Relaxed structures: BeTe

Shear strain was applied to BeTe between [110] and [001]. The strain is the decrease of the right angle between them, in hundredths of a radian. Only the atoms relaxed in the strained cells.

BeTe (F-43m), relaxed in PBEsol+D3(BJ) (VASP):
{"group": "F-43m", "cell": {"a": 5.544}, "sites": [["Be", "4a", 0, 0, 0], ["Te", "4c", 0.25, 0.25, 0.25]]}

BeTe (F-43m), +4.5% shear strain between [110] and [001], relaxed in r2SCAN (our DFT code):
{"group": "Cm", "cell": {"a": 6.782, "b": 4.0, "c": 4.001, "beta": 123.54}, "sites": [["Be", "2a", 0.0002, 0, 0.9967], ["Te", "2a", 0.2498, 0.5, 0.2533]]}

BeTe (F-43m), +6.75% shear strain between [110] and [001], relaxed in r2SCAN (our DFT code):
{"group": "Cm", "cell": {"a": 6.709, "b": 4.0, "c": 4.003, "beta": 122.67}, "sites": [["Be", "2a", 0.0005, 0, 0.9953], ["Te", "2a", 0.2495, 0.5, 0.2547]]}

BeTe (F-43m), +6.75% shear strain between [110] and [001], relaxed in PBEsol+D3(BJ) (VASP):
{"group": "Cm", "cell": {"a": 6.574, "b": 3.92, "c": 3.922, "beta": 122.67}, "sites": [["Be", "2a", 0.4995, 0.5, 0.0064], ["Te", "2a", 0.2505, 0, 0.7436]]}
